Monoclinic Ga3BAs3Sb from first principles

This crystal was modelled from Ga3AlAs3Sb (Cm; itself made from GaAs by substitution) by replacing Al by B.

We optimised the atoms and lattice with plane-wave r2SCAN in VASP, keeping the symmetry. We then ran mBJ (VASP) on the result. For comparison we relaxed it with PBEsol (GPAW) and the machine-learned potential PET-OMat-S+D3(BJ).

Computing times, on virtual CPUs of a shared server
Method | k-points | One run
r2SCAN (VASP) | 7×7×4 | not given
r2SCAN (GPAW) | 7×7×4 | 5.8 min on 8 CPUs
PBEsol (GPAW) | 7×7×4 | 2.8 min on 2 CPUs
mBJ (VASP) | 7×7×4 | not given
PET-OMat-S+D3(BJ) | n/a | under 1 s on 1 CPU
One run is the wall time to compute the 8-atom cell from scratch, at fixed geometry with those k-points, plus any analysis of its bands, orbitals and charges, which differs between methods.

Property | Method and value
Band gap (eV) | r2SCAN gives 0.00, mBJ gives 0.13, PBEsol gives 0.00
Formation energy (eV/atom) | r2SCAN gives −0.134, PBEsol gives −0.027, PET-OMat-S+D3(BJ) gives −0.009
Volume per atom (Å³) | r2SCAN gives 21.79, PBEsol gives 21.77, PET-OMat-S+D3(BJ) gives 21.77
Bulk modulus (GPa) | PET-OMat-S+D3(BJ) gives 70

It has no band gap in r2SCAN.

At 0 K, PET-OMat-S+D3(BJ) finds no imaginary vibration in a supercell of 64 atoms.

data_Ga3BAs3Sb
_symmetry_space_group_name_H-M 'Cm'
_symmetry_Int_Tables_number 8
_cell_length_a 13.149
_cell_length_b 3.934
_cell_length_c 6.838
_cell_angle_alpha 90
_cell_angle_beta 99.7
_cell_angle_gamma 90
loop_
_atom_site_label
_atom_site_fract_x
_atom_site_fract_y
_atom_site_fract_z
B1 0.2412 0 0.7539
Ga1 0.0034 0 0.0044
Ga2 0.5057 0 0.4989
Ga3 0.7537 0 0.2481
As1 0.6938 0 0.5888
As2 0.1915 0 0.0358
As3 0.9436 0 0.3141
Sb1 0.4171 0 0.8059

B has 3 As at 2.14 to 2.30 and 1 Sb at 2.28 Å.